Relaxed structures: Pb3Sn2ZnTe6

In Pb3Sn2ZnTe6, every Te atom was replaced by S or Se. Each began in the structure of Pb3Sn2ZnTe6, and the atoms and the lattice relaxed within its symmetry.

Pb3Sn2ZnTe6 (P4mm), unstable to distortion according to a learned potential, relaxed in PBEsol (VASP):
{"group": "P4mm", "cell": {"a": 4.464, "c": 18.729}, "sites": [["Pb", "1a", 0, 0, 0.1733], ["Pb", "1b", 0.5, 0.5, 0.3374], ["Pb", "1b", 0.5, 0.5, 0.6622], ["Sn", "1a", 0, 0, 0.8306], ["Sn", "1b", 0.5, 0.5, 0.9986], ["Te", "1a", 0, 0, 0.3514], ["Te", "1a", 0, 0, 0.6505], ["Te", "1a", 0, 0, 0.9974], ["Te", "1b", 0.5, 0.5, 0.1635], ["Te", "1b", 0.5, 0.5, 0.4995], ["Te", "1b", 0.5, 0.5, 0.8336], ["Zn", "1a", 0, 0, 0.502]]}

Pb3Sn2ZnS6 (P4mm), unstable to distortion according to a learned potential, relaxed in PBEsol (VASP):
{"group": "P4mm", "cell": {"a": 4.084, "c": 17.152}, "sites": [["Pb", "1a", 0, 0, 0.1738], ["Pb", "1b", 0.5, 0.5, 0.3448], ["Pb", "1b", 0.5, 0.5, 0.6559], ["S", "1a", 0, 0, 0.3592], ["S", "1a", 0, 0, 0.6352], ["S", "1a", 0, 0, 0.9959], ["S", "1b", 0.5, 0.5, 0.1626], ["S", "1b", 0.5, 0.5, 0.4994], ["S", "1b", 0.5, 0.5, 0.839], ["Sn", "1a", 0, 0, 0.8366], ["Sn", "1b", 0.5, 0.5, 0.9986], ["Zn", "1a", 0, 0, 0.4989]]}

Pb3Sn2ZnSe6 (P4mm), unstable to distortion according to a learned potential, relaxed in PBEsol (VASP):
{"group": "P4mm", "cell": {"a": 4.229, "c": 17.701}, "sites": [["Pb", "1a", 0, 0, 0.1741], ["Pb", "1b", 0.5, 0.5, 0.3415], ["Pb", "1b", 0.5, 0.5, 0.6592], ["Se", "1a", 0, 0, 0.3554], ["Se", "1a", 0, 0, 0.6421], ["Se", "1a", 0, 0, 0.9967], ["Se", "1b", 0.5, 0.5, 0.1633], ["Se", "1b", 0.5, 0.5, 0.4995], ["Se", "1b", 0.5, 0.5, 0.8352], ["Sn", "1a", 0, 0, 0.8342], ["Sn", "1b", 0.5, 0.5, 0.9984], ["Zn", "1a", 0, 0, 0.5005]]}
